Pb3Ge5Se2Te6 (Cm)

This crystal was built from Sn3Ge5Se2Te6 (Cm; itself made from GeTe by substitution) by replacing Sn by Pb.

PBEsol: plane-wave DFT (VASP), gave the structure
HSE06: hybrid DFT (VASP), at the PBEsol geometry
PET-OMat-S: machine-learned potential, relaxed for itself

Computing times, on virtual CPUs of a shared Intel Xeon server
Method | k-points | One run
PBEsol (VASP) | 8×8×1 | not given
r2SCAN (GPAW) | 8×8×1 | 20 min on 8 CPUs
TASK (GPAW) | 8×8×1 | 2.9 min on 8 CPUs
HSE06 (VASP) | 5×5×1 | not given
PET-OMat-S | n/a | under 1 s on 1 CPU
One run is the wall time to compute the 16-atom cell from scratch, at fixed geometry with those k-points, plus any analysis of its bands, orbitals and charges, which differs between methods.

Spin-orbit coupling is left out of the properties listed below, though the crystal holds Pb and Te.

The crystal is monoclinic (Cm). Its primitive cell in POSCAR format:
Pb3Ge5Se2Te6
1.0
3.7294 -2.1185 -0.0635
3.7294 2.1185 -0.0635
-1.7215 0 28.0101
Ge Se Pb Te
5 2 3 6
Direct
0.2496 0.2496 0.7383
0.8699 0.8699 0.6191
0.5005 0.5005 0.4997
0.7322 0.7322 0.2502
0.3728 0.3728 0.1458
0.4635 0.4635 0.3055
0.0949 0.0949 0.1994
0.0174 0.0174 0.0131
0.6384 0.6384 0.8697
0.1296 0.1296 0.3671
0.3418 0.3418 0.943
0.9593 0.9593 0.7986
0.5855 0.5855 0.6807
0.2128 0.2128 0.5611
0.8417 0.8417 0.4423
0.7209 0.7209 0.0874

Method | Band gap (eV) | Formation energy (eV/atom) | Volume per atom (Å³) | Bulk modulus (GPa)
PBEsol | 0.28 | −0.212 | 27.63 | n/a
HSE06 | 0.54 | n/a | n/a | n/a
PET-OMat-S | n/a | −0.229 | 30.18 | 28

The PBEsol gap is so narrow that the bands may be crossed or inverted.

At 0 K, PET-OMat-S finds no imaginary vibration in a supercell of 64 atoms.